Relaxed structures: Mn2Co2N

In Mn2Co2N, every Co atom was replaced by Fe, Ni or Zn. Each began in the structure of Mn2Co2N, and the atoms and the lattice relaxed within its symmetry.

Mn2Zn2N (Cmmm), held on the lattice of Mn2Co2N, spin-polarized, relaxed in PBEsol (VASP):
{"group": "Cmmm", "cell": {"a": 5.638, "b": 6.385, "c": 2.756}, "sites": [["Mn", "4g", 0.2186, 0, 0], ["N", "2d", 0, 0, 0.5], ["Zn", "4j", 0, 0.3039, 0.5]]}
